Computed properties of Re2Pb (I4/mmm)

Re2Pb was built from Re2Al (I4/mmm) by replacing Al by Pb.

Method
We optimised the atoms and lattice with plane-wave PBEsol in VASP, keeping the symmetry. For comparison we relaxed it with the machine-learned potential PET-OMAD-S.

Computing times, on virtual CPUs of a shared server
Method | k-points | One run
PBEsol (VASP) | 12×12×12 | not given
SCAN (GPAW) | 12×12×12 | 11 min on 4 CPUs
PET-OMAD-S | n/a | under 1 s on 1 CPU
One run is the wall time to compute the 3-atom cell from scratch, at fixed geometry with those k-points, plus any analysis of its bands, orbitals and charges, which differs between methods.

The cell's proportions changed by 25% as it relaxed. A machine-learned potential finds that this structure, once disturbed, distorts and gains at least 128 meV per atom. The density of states is a broadened average over interpolated bands, and can be 20% or more from the value at the Fermi level itself. The Fermi velocity is from interpolated bands, which at times puts it 10 to 20% too low.

Structure
Tetragonal, I4/mmm (No. 139), with a = 2.996 Å, c = 12.129 Å
Pb 2a (0, 0, 0)
Re 4e (0, 0, 0.3087)

Stability
At 0 K, PBEsol finds it unstable against strain, though PBEsol in the program GPAW finds no imaginary vibration at the zone centre. In PBEsol it is unstable against its elements.

Properties
Property | PBEsol | PET-OMAD-S
Formation energy (eV/atom) | 0.603 | 0.599
Volume per atom (Å³) | 18.15 | 18.02
Density of states at E_F (states/eV per atom) | 0.69 | n/a
Highest phonon at Γ (cm⁻¹) | 201 | 203
Mean Fermi velocity (10⁵ m/s) | 4.5 | n/a

It has no band gap in PBEsol, and the states at the Fermi level are mainly Re d.